Relaxed structures: CuInSe2

In CuInSe2, one In atom in 8 was replaced by Ti or Cd. All runs used one cell of 32 atoms, in which the atoms and the lattice relaxed.

Ti substituting for In in CuInSe2 (I-42d), 1 in 8, spin-polarized, relaxed in PBEsol:
{"group": "I-4", "cell": {"a": 8.126, "c": 23.092}, "sites": [["Cu", "4e", 0, 0, 0.2484], ["Cu", "4f", 0, 0.5, 0.0009], ["Cu", "8g", 0.2455, 0.7539, 0.3762], ["In", "2a", 0, 0, 0], ["In", "2c", 0, 0.5, 0.25], ["In", "2d", 0, 0.5, 0.75], ["In", "8g", 0.2487, 0.2505, 0.3758], ["Se", "8g", 0.0156, 0.7464, 0.4414], ["Se", "8g", 0.0158, 0.2314, 0.688], ["Se", "8g", 0.0179, 0.7324, 0.9378], ["Se", "8g", 0.0201, 0.2349, 0.1861], ["Ti", "2b", 0, 0, 0.5]]}

Cd substituting for In in CuInSe2 (I-42d), 1 in 8, relaxed in PBEsol:
{"group": "I-4", "cell": {"a": 8.121, "c": 23.286}, "sites": [["Cd", "2b", 0, 0, 0.5], ["Cu", "4e", 0, 0, 0.2517], ["Cu", "4f", 0, 0.5, 0.0008], ["Cu", "8g", 0.2469, 0.2502, 0.1252], ["In", "2a", 0, 0, 0], ["In", "2c", 0, 0.5, 0.25], ["In", "2d", 0, 0.5, 0.75], ["In", "8g", 0.2454, 0.2518, 0.3763], ["Se", "8g", 0.016, 0.2306, 0.1884], ["Se", "8g", 0.0169, 0.7323, 0.9374], ["Se", "8g", 0.0172, 0.2339, 0.6866], ["Se", "8g", 0.0198, 0.7322, 0.4374]]}
